CoNiAg2Cu4 (P4/nmm)

CoNiAg2Cu4 was derived from NiAgCu2 (I4/mmm; itself made from Cu by substitution) by making a 2 + 2 superlattice of Ni and Co (001) planes.

Method
The DFT code relaxed the cell in PBEsol, with the DFT code's soft PAW datasets, plane waves to 420 eV, Gaussian smearing of 0.1 eV. A copy was also relaxed with the machine-learned potential SevenNet-0.

Computing times, on virtual CPUs of a shared Intel Xeon (Granite Rapids) server
Method | k-points | One run
PBEsol | 9×9×3 | 2.4 min on 6 CPUs
SevenNet-0 | n/a | under 1 s on 1 CPU
One run is the wall time to compute the 16-atom cell from scratch, at fixed geometry with those k-points, plus any analysis of its bands, orbitals and charges, which differs between methods.

The density of states is a broadened average over interpolated bands, and can be 20% or more from the value at the Fermi level itself. Bulk CoNiAg2Cu4 (2 + 2 superlattice) was computed with parallel spins. At its relaxed geometry under PBEsol, one antiparallel start ends within 15 meV per magnetic atom, so the true order is left open.

Structure
The crystal is tetragonal (P4/nmm). Its primitive cell in POSCAR format:
CoNiAg2Cu4
1.0
3.7488 0 0
0 3.7488 0
0 0 14.1881
Co Ni Cu Ag
2 2 8 4
Direct
0.5 0.5 0.9997
0 0 0.2503
0.5 0.5 0.5004
0 0 0.7496
0 0.5 0.125
0 0.5 0.625
0.5 0 0.3756
0.5 0 0.8744
0.5 0 0.125
0.5 0 0.625
0 0.5 0.3756
0 0.5 0.8744
0 0 0.9996
0 0 0.5005
0.5 0.5 0.2504
0.5 0.5 0.7495

Properties
Formation energy (eV/atom): PBEsol gives 0.217, SevenNet-0 gives 0.208
Spin moment per atom (μB): PBEsol gives 0.17
Volume per atom (Å³): PBEsol gives 12.46, SevenNet-0 gives 13.26
Bulk modulus (GPa): SevenNet-0 gives 124
Density of states within 0.4 eV of E_F (states/eV per atom): PBEsol gives 0.80

It has no band gap in PBEsol.

Stability
At 0 K, SevenNet-0 finds no imaginary vibration in a supercell of 64 atoms. In PBEsol it is unstable against its elements.